Orthorhombic CoPd2Ni5 from first principles

The starting structure is a calculated one from the Alexandria database (agm005988219).

Method
Structure relaxed by r2SCAN in our DFT code. Also run on that structure: BEEF-vdW (VASP). Relaxed separately: PBEsol (our DFT code) and the machine-learned potential PET-OMat-S.

Computing times, on virtual CPUs of a shared AMD EPYC server
Method | k-points | One run
r2SCAN (our DFT code) | 13×13×13 | 2.3 min on 4 CPUs
r2SCAN (VASP) | 13×13×13 | not given
PBEsol (our DFT code) | 13×13×13 | 2.3 min on 2 CPUs
BEEF-vdW (VASP) | 13×13×13 | not given
r2SCAN+rVV10 (our DFT code) | 13×13×13 | 1.7 min on 4 CPUs
PET-OMat-S | n/a | under 1 s on 1 CPU
PBEsol+DMFT (w2dynamics) | 14×14×14 | not given
One run is the wall time to compute the 8-atom cell from scratch, at fixed geometry with those k-points, plus any analysis of its bands, orbitals and charges, which differs between methods. DMFT's k-points and times are for primitive cells, which can have fewer atoms, and one run covers its bands and all the iterations of its loop.

r2SCAN tends to overstate a metal's moments. BEEF-vdW is a GGA with nonlocal correlation for dispersion forces, fitted with surface chemistry in mind. The density of states is a broadened average over interpolated bands, and can be 20% or more from the value at the Fermi level itself. The spins were started parallel, and another order may lie lower.

Properties
Property | r2SCAN | PBEsol | PET-OMat-S | BEEF-vdW
Formation energy (eV/atom) | 0.068 | 0.073 | 0.062 | n/a
Spin moment per atom (μB) | 0.78 | 0.69 | n/a | 0.68
Volume per atom (Å³) | 11.90 | 11.69 | 12.16 | n/a
Bulk modulus (GPa) | n/a | 214 | 184 | n/a
Density of states at E_F (states/eV per atom) | 0.95 | 1.19 | n/a | 1.19
Shear modulus (GPa) | n/a | 65 | 53 | n/a
Debye temperature from elasticity (K) | n/a | 375 | 342 | n/a
Highest phonon at Γ (cm⁻¹) | n/a | 294 | 279 | n/a

It has no band gap in r2SCAN, and the states at the Fermi level are mainly Ni d. Dynamical mean-field theory (PBEsol+DMFT in w2dynamics; U = 7.3 eV and J = 0.88 eV on Co d; U = 8.5 eV and J = 0.93 eV on Ni d; U = 5.1 eV and J = 0.7 eV on Pd d) describes the paramagnet at 600 K. Such results depend on U and J. The paramagnet is a metal whose quasiparticles are damped, so its mass enhancement is rough. It has a mass enhancement of 2.8 and unscreened d moments of up to 1.4 μB.

Stability
At 0 K, PBEsol finds no imaginary vibration at the zone centre. In r2SCAN it is unstable against its elements.

Structure
The crystal is orthorhombic (Immm). Its primitive cell in fractional coordinates:
a, b, c = 2.57, 4.943, 7.997 Å; α, β, γ = 108°, 99.25°, 90°
Co 0 0 0
Ni 0 0.5 0
Ni 0.6107 0.8611 0.2214
Ni 0.3893 0.1389 0.7786
Ni 0.6107 0.3603 0.2214
Ni 0.3893 0.6397 0.7786
Pd 0.239 0.739 0.478
Pd 0.761 0.261 0.522